Relaxed structures: TiMo2RuN4

In TiMo2RuN4, one N atom in 16 (next to 3 Mo and 3 Ti) was replaced by C or O. All runs used one cell of 32 atoms, in which the atoms and the lattice relaxed.

TiMo2RuN4 (P-3m1), relaxed in vdW-DF3-opt2 (Quantum ESPRESSO):
{"group": "P-3m1", "cell": {"a": 2.854, "c": 11.161}, "sites": [["Mo", "2c", 0, 0, 0.2514], ["N", "2d", "1/3", "2/3", 0.6256], ["N", "2d", "1/3", "2/3", 0.8669], ["Ru", "1a", 0, 0, 0], ["Ti", "1b", 0, 0, 0.5]]}

TiMo2RuN4 (P-3m1), relaxed in HISS (our DFT code):
{"group": "P-3m1", "cell": {"a": 2.853, "c": 10.938}, "sites": [["Mo", "2c", 0, 0, 0.2502], ["N", "2d", "1/3", "2/3", 0.6266], ["N", "2d", "1/3", "2/3", 0.8682], ["Ru", "1a", 0, 0, 0], ["Ti", "1b", 0, 0, 0.5]]}

TiMo2RuN4 (P-3m1), relaxed in HSE06 (our DFT code):
{"group": "P-3m1", "cell": {"a": 2.85, "c": 10.998}, "sites": [["Mo", "2c", 0, 0, 0.2496], ["N", "2d", "1/3", "2/3", 0.1299], ["N", "2d", "1/3", "2/3", 0.3721], ["Ru", "1a", 0, 0, 0], ["Ti", "1b", 0, 0, 0.5]]}

C substituting for N (next to 3 Mo and 3 Ti) in TiMo2RuN4 (P-3m1), 1 in 16, relaxed in r2SCAN (our DFT code):
{"group": "P3m1", "cell": {"a": 5.741, "c": 11.098}, "sites": [["C", "1a", 0, 0, 0.3726], ["Mo", "1b", "1/3", "2/3", 0.2531], ["Mo", "1b", "1/3", "2/3", 0.7509], ["Mo", "3d", 0.3317, 0.1658, 0.25], ["Mo", "3d", 0.3329, 0.1664, 0.749], ["N", "1a", 0, 0, 0.1321], ["N", "1c", "2/3", "1/3", 0.6279], ["N", "1c", "2/3", "1/3", 0.872], ["N", "3d", 0.0048, 0.5024, 0.1306], ["N", "3d", 0.1656, 0.3312, 0.8672], ["N", "3d", 0.1669, 0.3337, 0.626], ["N", "3d", 0.5007, 0.0014, 0.3734], ["Ru", "1b", "1/3", "2/3", 0.0094], ["Ru", "3d", 0.3317, 0.1659, 0.9975], ["Ti", "1b", "1/3", "2/3", 0.5012], ["Ti", "3d", 0.3352, 0.1676, 0.4998]]}

C substituting for N (next to 3 Mo and 3 Ti) in TiMo2RuN4 (P-3m1), 1 in 16, relaxed in PBEsol (our DFT code):
{"group": "P3m1", "cell": {"a": 5.69, "c": 11.081}, "sites": [["C", "1a", 0, 0, 0.3725], ["Mo", "1b", "1/3", "2/3", 0.253], ["Mo", "1b", "1/3", "2/3", 0.7505], ["Mo", "3d", 0.3322, 0.1661, 0.2501], ["Mo", "3d", 0.3331, 0.1665, 0.7489], ["N", "1a", 0, 0, 0.1318], ["N", "1c", "2/3", "1/3", 0.6279], ["N", "1c", "2/3", "1/3", 0.87], ["N", "3d", 0.0049, 0.5024, 0.1313], ["N", "3d", 0.1657, 0.3314, 0.8673], ["N", "3d", 0.1669, 0.3339, 0.6265], ["N", "3d", 0.5008, 0.0016, 0.3732], ["Ru", "1b", "1/3", "2/3", 0.0068], ["Ru", "3d", 0.3319, 0.166, 0.9985], ["Ti", "1b", "1/3", "2/3", 0.5009], ["Ti", "3d", 0.3355, 0.1678, 0.4999]]}

C substituting for N (next to 3 Mo and 3 Ti) in TiMo2RuN4 (P-3m1), 1 in 16, relaxed in vdW-DF3-opt2 (Quantum ESPRESSO):
{"group": "P3m1", "cell": {"a": 5.721, "c": 11.145}, "sites": [["C", "1a", 0, 0, 0.3728], ["Mo", "1b", "1/3", "2/3", 0.2532], ["Mo", "1b", "1/3", "2/3", 0.7503], ["Mo", "3d", 0.3321, 0.1661, 0.2504], ["Mo", "3d", 0.3331, 0.1665, 0.7487], ["N", "1a", 0, 0, 0.1323], ["N", "1c", "2/3", "1/3", 0.6275], ["N", "1c", "2/3", "1/3", 0.8698], ["N", "3d", 0.0048, 0.5024, 0.1317], ["N", "3d", 0.1658, 0.3315, 0.8668], ["N", "3d", 0.1669, 0.3338, 0.626], ["N", "3d", 0.5008, 0.0016, 0.3736], ["Ru", "1b", "1/3", "2/3", 0.007], ["Ru", "3d", 0.332, 0.166, 0.9985], ["Ti", "1b", "1/3", "2/3", 0.5009], ["Ti", "3d", 0.3354, 0.1677, 0.4999]]}

C substituting for N (next to 3 Mo and 3 Ti) in TiMo2RuN4 (P-3m1), 1 in 16, relaxed in HSE06 (our DFT code):
{"group": "P3m1", "cell": {"a": 5.711, "c": 11.006}, "sites": [["C", "1a", 0, 0, 0.3715], ["Mo", "1b", "1/3", "2/3", 0.2515], ["Mo", "1b", "1/3", "2/3", 0.7511], ["Mo", "3d", 0.3317, 0.1659, 0.2493], ["Mo", "3d", 0.332, 0.166, 0.7501], ["N", "1a", 0, 0, 0.1309], ["N", "1c", "2/3", "1/3", 0.6297], ["N", "1c", "2/3", "1/3", 0.8768], ["N", "3d", 0.003, 0.5015, 0.1289], ["N", "3d", 0.1662, 0.3324, 0.8677], ["N", "3d", 0.1666, 0.3332, 0.6274], ["N", "3d", 0.5004, 0.0008, 0.3717], ["Ru", "1b", "1/3", "2/3", 0.0129], ["Ru", "3d", 0.3323, 0.1662, 0.9964], ["Ti", "1b", "1/3", "2/3", 0.5011], ["Ti", "3d", 0.3352, 0.1676, 0.4999]]}

O substituting for N (next to 3 Mo and 3 Ti) in TiMo2RuN4 (P-3m1), 1 in 16, relaxed in r2SCAN (our DFT code):
{"group": "P3m1", "cell": {"a": 5.734, "c": 11.145}, "sites": [["Mo", "1b", "1/3", "2/3", 0.2526], ["Mo", "1b", "1/3", "2/3", 0.7509], ["Mo", "3d", 0.3317, 0.1658, 0.7479], ["Mo", "3d", 0.3401, 0.17, 0.2483], ["N", "1a", 0, 0, 0.1404], ["N", "1c", "2/3", "1/3", 0.629], ["N", "1c", "2/3", "1/3", 0.8775], ["N", "3d", 0.1648, 0.3295, 0.8648], ["N", "3d", 0.1671, 0.3341, 0.6245], ["N", "3d", 0.5, 0, 0.3739], ["N", "3d", 0.5, 0.0001, 0.129], ["O", "1a", 0, 0, 0.389], ["Ru", "1b", "1/3", "2/3", 0.0148], ["Ru", "3d", 0.33, 0.165, 0.9929], ["Ti", "1b", "1/3", "2/3", 0.5019], ["Ti", "3d", 0.3453, 0.1727, 0.5]]}

O substituting for N (next to 3 Mo and 3 Ti) in TiMo2RuN4 (P-3m1), 1 in 16, relaxed in PBEsol (our DFT code):
{"group": "P3m1", "cell": {"a": 5.677, "c": 11.129}, "sites": [["Mo", "1b", "1/3", "2/3", 0.2524], ["Mo", "1b", "1/3", "2/3", 0.7508], ["Mo", "3d", 0.3328, 0.1664, 0.7479], ["Mo", "3d", 0.3386, 0.1693, 0.249], ["N", "1a", 0, 0, 0.1392], ["N", "1c", "2/3", "1/3", 0.6272], ["N", "1c", "2/3", "1/3", 0.8703], ["N", "3d", 0.1648, 0.3297, 0.8658], ["N", "3d", 0.1671, 0.3342, 0.6254], ["N", "3d", 0.5001, 0.0003, 0.3741], ["N", "3d", 0.5002, 0.0004, 0.1299], ["O", "1a", 0, 0, 0.3858], ["Ru", "1b", "1/3", "2/3", 0.0096], ["Ru", "3d", 0.3314, 0.1657, 0.9953], ["Ti", "1b", "1/3", "2/3", 0.5015], ["Ti", "3d", 0.3402, 0.1701, 0.5003]]}

O substituting for N (next to 3 Mo and 3 Ti) in TiMo2RuN4 (P-3m1), 1 in 16, relaxed in vdW-DF3-opt2 (Quantum ESPRESSO):
{"group": "P3m1", "cell": {"a": 5.711, "c": 11.195}, "sites": [["Mo", "1b", "1/3", "2/3", 0.2528], ["Mo", "1b", "1/3", "2/3", 0.7505], ["Mo", "3d", 0.3327, 0.1663, 0.7477], ["Mo", "3d", 0.3388, 0.1694, 0.2491], ["N", "1a", 0, 0, 0.1397], ["N", "1c", "2/3", "1/3", 0.6271], ["N", "1c", "2/3", "1/3", 0.8706], ["N", "3d", 0.1648, 0.3297, 0.8652], ["N", "3d", 0.1671, 0.3342, 0.6249], ["N", "3d", 0.5001, 0.0003, 0.3745], ["N", "3d", 0.5002, 0.0003, 0.1303], ["O", "1a", 0, 0, 0.3868], ["Ru", "1b", "1/3", "2/3", 0.0103], ["Ru", "3d", 0.3311, 0.1655, 0.9949], ["Ti", "1b", "1/3", "2/3", 0.5015], ["Ti", "3d", 0.341, 0.1705, 0.5003]]}

O substituting for N (next to 3 Mo and 3 Ti) in TiMo2RuN4 (P-3m1), 1 in 16, relaxed in HISS (our DFT code):
{"group": "P3m1", "cell": {"a": 5.713, "c": 10.96}, "sites": [["Mo", "1b", "1/3", "2/3", 0.2478], ["Mo", "1b", "1/3", "2/3", 0.7495], ["Mo", "3d", 0.3302, 0.1651, 0.7502], ["Mo", "3d", 0.3399, 0.1699, 0.2484], ["N", "1a", 0, 0, 0.1368], ["N", "1c", "2/3", "1/3", 0.6319], ["N", "1c", "2/3", "1/3", 0.8816], ["N", "3d", 0.0023, 0.5011, 0.3719], ["N", "3d", 0.1667, 0.3334, 0.864], ["N", "3d", 0.167, 0.334, 0.6268], ["N", "3d", 0.5022, 0.0044, 0.1283], ["O", "1a", 0, 0, 0.3818], ["Ru", "1b", "1/3", "2/3", 0.0134], ["Ru", "3d", 0.3285, 0.1642, 0.9957], ["Ti", "1b", "1/3", "2/3", 0.5002], ["Ti", "3d", 0.355, 0.1775, 0.5005]]}

O substituting for N (next to 3 Mo and 3 Ti) in TiMo2RuN4 (P-3m1), 1 in 16, relaxed in HSE06 (our DFT code):
{"group": "P3m1", "cell": {"a": 5.716, "c": 11.038}, "sites": [["Mo", "1b", "1/3", "2/3", 0.2504], ["Mo", "1b", "1/3", "2/3", 0.7504], ["Mo", "3d", 0.3292, 0.1646, 0.7491], ["Mo", "3d", 0.3405, 0.1703, 0.2476], ["N", "1a", 0, 0, 0.1379], ["N", "1c", "2/3", "1/3", 0.6322], ["N", "1c", "2/3", "1/3", 0.8909], ["N", "3d", 0.0011, 0.5006, 0.3717], ["N", "3d", 0.1656, 0.3313, 0.8631], ["N", "3d", 0.1671, 0.3341, 0.6259], ["N", "3d", 0.5017, 0.0033, 0.1273], ["O", "1a", 0, 0, 0.3851], ["Ru", "1b", "1/3", "2/3", 0.0197], ["Ru", "3d", 0.3294, 0.1647, 0.9925], ["Ti", "1b", "1/3", "2/3", 0.5014], ["Ti", "3d", 0.3514, 0.1757, 0.5]]}
